KMgVO4 (Cmcm)

KMgVO4 was built from LiMgVO4 (Cmcm) by replacing Li by K.

How was it computed?
The geometry is from r2SCAN (VASP, 520 eV cutoff) under symmetry constraints. Single-point runs followed with the hybrid HSE06 (Quantum ESPRESSO). Values from PBEsol (VASP) and the machine-learned potential PET-OMAD-S follow a separate relaxation.

Computing times, on virtual CPUs of a shared Intel Xeon server
Method | k-points | One run
r2SCAN (VASP) | 5×5×4 | not given
PBEsol (VASP) | 5×5×4 | not given
SCAN (VASP) | 5×5×4 | not given
MS1 (VASP) | 5×5×4 | not given
Hartree-Fock (VASP) | 3×3×2 | not given
HSE06 (Quantum ESPRESSO) | 3×3×2 | 8.8 min on 16 CPUs
HSE06+BSE (VASP) | 5×5×4 | not given
PET-OMAD-S | n/a | under 1 s on 1 CPU
One run is the wall time to compute the 14-atom cell from scratch, at fixed geometry with those k-points, plus any analysis of its bands, orbitals and charges, which differs between methods. The time of a method with +BSE in its name includes its semilocal bands and screening, but not the run whose gap it borrows.

A machine-learned potential finds that this structure, once disturbed, distorts and gains at least 77 meV per atom.

Where are the atoms?
Orthorhombic, Cmcm (No. 63), with a = 5.644 Å, b = 9.210 Å, c = 7.165 Å
K 4c (0, 0.677, 1/4)
O 8f (0, 0.210, 0.068), 8g (0.251, 0.438, 1/4)
Mg 4a (0, 0, 0)
V 4c (0, 0.327, 1/4)

K has 6 O at 2.51 to 2.78 Å; Mg has 6 O at 1.99 to 2.35 Å; V has 4 O at 1.69 to 1.75 Å.

What is known of its stability?
At 0 K, PBEsol finds it unstable against strain.

What does the calculation predict?
Property | Method and value
Band gap (eV) | r2SCAN gives 3.77, HSE06 gives 5.02, PBEsol gives 3.40
Formation energy (eV/atom) | r2SCAN gives −2.639, PBEsol gives −2.466
Volume per atom (Å³) | r2SCAN gives 13.30, PBEsol gives 13.22, PET-OMAD-S gives 13.16
Harmonic-mean electron mass (m_e) | r2SCAN gives 4.942, PBEsol gives 4.724
Harmonic-mean hole mass (m_e) | r2SCAN gives 2.10, PBEsol gives 2.05
Mean electronic permittivity | PBEsol gives 3.43

In r2SCAN the gap is indirect; the valence edge is mainly O p; the conduction edge is mainly V d. Hartree-Fock typically makes a semiconductor's gap 5.9 eV too wide. Hartree-Fock in the program VASP disagrees on the band gap, giving 13.85 eV. Excitons were added by the Bethe-Salpeter equation (HSE06+BSE, in VASP), on PBEsol bands moved rigidly to the gap of HSE06. In tests, such excitons' binding energies lay up to 35% above those of published calculations. The ions are held still. In a polar crystal their screening weakens the real binding, at times severalfold if it is well under 1 eV. The equation's k-mesh and limited bands can put its refractive index 5% off, or 10% near the absorption edge. HSE06's gap is often 1 to 3 eV too narrow in a wide-gap crystal, and about 1 eV in a thin film, which puts the excitons too low by as much, and an index up to 15% too high. In HSE06+BSE, the lowest direct exciton's binding energy is 2.14 eV, the lowest bright exciton's energy is 3.41 eV and the mean refractive index at 589 nm is 1.94. The binding energy counts from the smallest direct gap, and that exciton is dark or weak.